Relaxed structures: PbCdTe2

In PbCdTe2, every Te atom was replaced by S or Se. Each began in the structure of PbCdTe2, and the atoms and the lattice relaxed within its symmetry.

PbCdTe2 (Cm), relaxed in PBEsol (VASP):
{"group": "Cm", "cell": {"a": 22.802, "b": 4.407, "c": 7.603, "beta": 109.38}, "sites": [["Cd", "2a", 0.2547, 0, 0.2565], ["Cd", "2a", 0.4106, 0, 0.0781], ["Cd", "2a", 0.419, 0.5, 0.5843], ["Pb", "2a", 0.0772, 0.5, 0.9112], ["Pb", "2a", 0.0854, 0, 0.4176], ["Pb", "2a", 0.2536, 0.5, 0.7532], ["Te", "2a", 0.1698, 0, 0.8514], ["Te", "2a", 0.173, 0.5, 0.3256], ["Te", "2a", 0.336, 0.5, 0.1833], ["Te", "2a", 0.34, 0, 0.6591], ["Te", "2a", 0.489, 0.5, 0.9965], ["Te", "2a", 0.4918, 0, 0.4833]]}

PbCdS2 (Cm), relaxed in PBEsol (VASP):
{"group": "Cm", "cell": {"a": 20.75, "b": 4.001, "c": 6.917, "beta": 109.41}, "sites": [["Cd", "2a", 0.2553, 0, 0.257], ["Cd", "2a", 0.413, 0, 0.0825], ["Cd", "2a", 0.4163, 0.5, 0.5808], ["Pb", "2a", 0.0789, 0.5, 0.9146], ["Pb", "2a", 0.0828, 0, 0.4128], ["Pb", "2a", 0.2551, 0.5, 0.7547], ["S", "2a", 0.1696, 0, 0.852], ["S", "2a", 0.1748, 0.5, 0.3252], ["S", "2a", 0.3364, 0.5, 0.1858], ["S", "2a", 0.3411, 0, 0.6588], ["S", "2a", 0.486, 0.5, 0.9926], ["S", "2a", 0.4907, 0, 0.4833]]}
